Relaxed structures: BiTeS

Biaxial strain was applied to BiTeS in the (001) plane. Positive strain is tensile. Indices refer to the conventional cell of the ordered crystal (C2/m). The atoms and the rest of the lattice relaxed, so that the only stress is the imposed one.

BiTeS (C2/m), -2% biaxial strain in the (001) plane, relaxed in PBEsol (VASP):
{"group": "C2/m", "cell": {"a": 14.533, "b": 4.181, "c": 5.651, "beta": 92.59}, "sites": [["Bi", "4i", 0.1775, 0, 0.2549], ["S", "4i", 0.1888, 0, 0.7331], ["Te", "4i", 0.0204, 0.5, 0.2531]]}

BiTeS (C2/m), -1% biaxial strain in the (001) plane, relaxed in PBEsol (VASP):
{"group": "C2/m", "cell": {"a": 14.682, "b": 4.223, "c": 5.637, "beta": 92.36}, "sites": [["Bi", "4i", 0.1773, 0, 0.2546], ["S", "4i", 0.1913, 0, 0.7363], ["Te", "4i", 0.0216, 0.5, 0.2528]]}

BiTeS (C2/m), +1% biaxial strain in the (001) plane, relaxed in PBEsol (VASP):
{"group": "C2/m", "cell": {"a": 14.977, "b": 4.309, "c": 5.65, "beta": 95.2}, "sites": [["Bi", "4i", 0.175, 0, 0.2576], ["S", "4i", 0.1981, 0, 0.7291], ["Te", "4i", 0.0224, 0.5, 0.2562]]}

BiTeS (C2/m), +2% biaxial strain in the (001) plane, relaxed in PBEsol (VASP):
{"group": "C2/m", "cell": {"a": 15.122, "b": 4.351, "c": 5.672, "beta": 98.1}, "sites": [["Bi", "4i", 0.1724, 0, 0.2584], ["S", "4i", 0.2032, 0, 0.7248], ["Te", "4i", 0.0217, 0.5, 0.2591]]}

BiTeS (C2/m), +2% biaxial strain in the (001) plane, other dimensions held, relaxed in PBEsol (VASP):
{"group": "C2/m", "cell": {"a": 15.125, "b": 4.351, "c": 5.642, "beta": 93.67}, "sites": [["Bi", "4i", 0.1757, 0, 0.2596], ["S", "4i", 0.1996, 0, 0.7336], ["Te", "4i", 0.0241, 0.5, 0.2553]]}
